Relaxed structures: KNaTe

Films of KNaTe with (001) faces were cut to different thicknesses. Each has the bulk's composition, and bare surfaces. The in-plane lattice was held at the bulk's, and all atoms relaxed.

KNaTe (Pnma), relaxed in PBE (VASP):
{"group": "Pnma", "cell": {"a": 8.643, "b": 5.148, "c": 9.386}, "sites": [["K", "4c", 0.0151, 0.25, 0.8153], ["Na", "4c", 0.1451, 0.25, 0.4274], ["Te", "4c", 0.2231, 0.75, 0.6085]]}

The (001) surface of KNaTe (Pnma), 4.7 Å film, relaxed in PBE (VASP):
6
Lattice="8.643 0 0 0 5.1478 0 0 0 16.4666" pbc="T T F"
K 8.151 1.287 6.548
Na 3.433 3.861 7.525
Te 6.437 3.861 7.89
Te 2.206 1.287 8.576
Na 5.21 1.287 8.941
K 0.492 3.861 9.919

The (001) surface of KNaTe (Pnma), 9.4 Å film, relaxed in PBE (VASP):
12
Lattice="8.643 0 0 0 5.1478 0 0 0 21.1598" pbc="T T F"
K 8.388 1.287 6.591
Te 6.362 3.861 7.423
Na 3.351 3.861 7.621
Na 5.546 1.287 8.919
Te 2.318 1.287 9.045
K 8.606 3.861 10.037
K 4.284 3.861 11.123
Te 6.639 1.287 12.115
Na 1.225 1.287 12.241
Na 7.673 3.861 13.539
Te 2.041 3.861 13.736
K 4.067 1.287 14.569

The (001) surface of KNaTe (Pnma), 14.1 Å film, relaxed in PBE (VASP):
18
Lattice="8.643 0 0 0 5.1478 0 0 0 25.8531" pbc="T T F"
K 8.404 1.287 6.597
Te 6.357 3.861 7.37
Na 3.355 3.861 7.662
Na 5.557 1.287 8.888
Te 2.328 1.287 9.101
K 8.53 3.861 10.053
K 4.258 3.861 11.182
Te 6.696 1.287 11.995
Na 1.262 1.287 12.19
Na 7.381 3.861 13.663
Te 1.947 3.861 13.858
K 4.385 1.287 14.671
K 0.113 1.287 15.8
Te 6.315 3.861 16.752
Na 3.086 3.861 16.965
Na 5.288 1.287 18.191
Te 2.286 1.287 18.483
K 0.239 3.861 19.256

The (001) surface of KNaTe (Pnma), 18.8 Å film, relaxed in PBE (VASP):
24
Lattice="8.643 0 0 0 5.1478 0 0 0 30.5463" pbc="T T F"
K 8.405 1.287 6.579
Te 6.355 3.861 7.344
Na 3.356 3.861 7.669
Na 5.557 1.287 8.87
Te 2.328 1.287 9.111
K 8.523 3.861 10.029
K 4.254 3.861 11.195
Te 6.702 1.287 11.964
Na 1.258 1.287 12.203
Na 7.381 3.861 13.634
Te 1.938 3.861 13.893
K 4.443 1.287 14.697
K 0.121 1.287 15.849
Te 6.26 3.861 16.653
Na 3.06 3.861 16.912
Na 5.58 1.287 18.343
Te 2.38 1.287 18.582
K 8.575 3.861 19.351
K 4.202 3.861 20.517
Te 6.65 1.287 21.435
Na 1.235 1.287 21.677
Na 7.678 3.861 22.878
Te 2.033 3.861 23.202
K 4.084 1.287 23.967
